Relaxed structures: Sc2IrCu

One point defect at a time was put into Sc2IrCu: Sc vacancy; Cu vacancy; Sc-on-Ir antisite. The perfect cell has 32 atoms. Its lattice was held, and the atoms relaxed.

A neutral Sc vacancy in Sc2IrCu (Fm-3m), 32-atom cell, relaxed in r2SCAN:
{"group": "F-43m", "cell": {"a": 12.887}, "sites": [["Cu", "16e", 0.1208, 0.1208, 0.3792], ["Cu", "16e", 0.1277, 0.1277, 0.8723], ["Ir", "16e", 0.1248, 0.1248, 0.6248], ["Ir", "16e", 0.1288, 0.1288, 0.1288], ["Sc", "4b", 0, 0, 0.5], ["Sc", "4c", 0.25, 0.25, 0.25], ["Sc", "4d", 0.25, 0.25, 0.75], ["Sc", "24f", 0, 0, 0.2411], ["Sc", "24g", 0.0017, 0.25, 0.25]]}

A neutral Sc vacancy in Sc2IrCu (Fm-3m), 32-atom cell, relaxed in PBEsol:
{"group": "F-43m", "cell": {"a": 12.789}, "sites": [["Cu", "16e", 0.121, 0.121, 0.379], ["Cu", "16e", 0.1271, 0.1271, 0.8729], ["Ir", "16e", 0.1247, 0.1247, 0.6247], ["Ir", "16e", 0.1286, 0.1286, 0.1286], ["Sc", "4b", 0, 0, 0.5], ["Sc", "4c", 0.25, 0.25, 0.25], ["Sc", "4d", 0.25, 0.25, 0.75], ["Sc", "24f", 0, 0, 0.2414], ["Sc", "24g", 0.0017, 0.25, 0.25]]}

A neutral Sc vacancy in Sc2IrCu (Fm-3m), 32-atom cell, relaxed in r2SCAN+SOC:
{"group": "F-43m", "cell": {"a": 12.885}, "sites": [["Cu", "16e", 0.1209, 0.1209, 0.3791], ["Cu", "16e", 0.1274, 0.1274, 0.8726], ["Ir", "16e", 0.1247, 0.1247, 0.6247], ["Ir", "16e", 0.1286, 0.1286, 0.1286], ["Sc", "4b", 0, 0, 0.5], ["Sc", "4c", 0.25, 0.25, 0.25], ["Sc", "4d", 0.25, 0.25, 0.75], ["Sc", "24f", 0, 0, 0.2413], ["Sc", "24g", 0.0017, 0.25, 0.25]]}

A neutral Cu vacancy in Sc2IrCu (Fm-3m), 32-atom cell, relaxed in r2SCAN:
{"group": "Fm-3m", "cell": {"a": 12.887}, "sites": [["Cu", "4a", 0, 0, 0], ["Cu", "24d", 0, 0.25, 0.25], ["Ir", "8c", 0.25, 0.25, 0.25], ["Ir", "24e", 0, 0, 0.2477], ["Sc", "32f", 0.1228, 0.1228, 0.3772], ["Sc", "32f", 0.1259, 0.1259, 0.1259]]}

A neutral Cu vacancy in Sc2IrCu (Fm-3m), 32-atom cell, relaxed in PBEsol:
{"group": "Fm-3m", "cell": {"a": 12.789}, "sites": [["Cu", "4a", 0, 0, 0], ["Cu", "24d", 0, 0.25, 0.25], ["Ir", "8c", 0.25, 0.25, 0.25], ["Ir", "24e", 0, 0, 0.2474], ["Sc", "32f", 0.1228, 0.1228, 0.3772], ["Sc", "32f", 0.1259, 0.1259, 0.1259]]}

A neutral Cu vacancy in Sc2IrCu (Fm-3m), 32-atom cell, relaxed in r2SCAN+SOC:
{"group": "Fm-3m", "cell": {"a": 12.885}, "sites": [["Cu", "4a", 0, 0, 0], ["Cu", "24d", 0, 0.25, 0.25], ["Ir", "8c", 0.25, 0.25, 0.25], ["Ir", "24e", 0, 0, 0.2476], ["Sc", "32f", 0.1227, 0.1227, 0.3773], ["Sc", "32f", 0.1258, 0.1258, 0.1258]]}

A neutral Sc-on-Ir antisite in Sc2IrCu (Fm-3m), 32-atom cell, relaxed in r2SCAN:
{"group": "Fm-3m", "cell": {"a": 12.887}, "sites": [["Cu", "8c", 0.25, 0.25, 0.25], ["Cu", "24e", 0, 0, 0.2371], ["Ir", "4b", 0, 0, 0.5], ["Ir", "24d", 0, 0.25, 0.25], ["Sc", "4a", 0, 0, 0], ["Sc", "32f", 0.1231, 0.1231, 0.3769], ["Sc", "32f", 0.1312, 0.1312, 0.1312]]}

A neutral Sc-on-Ir antisite in Sc2IrCu (Fm-3m), 32-atom cell, relaxed in PBEsol:
{"group": "Fm-3m", "cell": {"a": 12.789}, "sites": [["Cu", "8c", 0.25, 0.25, 0.25], ["Cu", "24e", 0, 0, 0.2389], ["Ir", "4b", 0, 0, 0.5], ["Ir", "24d", 0, 0.25, 0.25], ["Sc", "4a", 0, 0, 0], ["Sc", "32f", 0.1232, 0.1232, 0.3768], ["Sc", "32f", 0.1307, 0.1307, 0.1307]]}

A neutral Sc-on-Ir antisite in Sc2IrCu (Fm-3m), 32-atom cell, relaxed in r2SCAN+SOC:
{"group": "Fm-3m", "cell": {"a": 12.885}, "sites": [["Cu", "8c", 0.25, 0.25, 0.25], ["Cu", "24e", 0, 0, 0.2371], ["Ir", "4b", 0, 0, 0.5], ["Ir", "24d", 0, 0.25, 0.25], ["Sc", "4a", 0, 0, 0], ["Sc", "32f", 0.123, 0.123, 0.377], ["Sc", "32f", 0.1312, 0.1312, 0.1312]]}
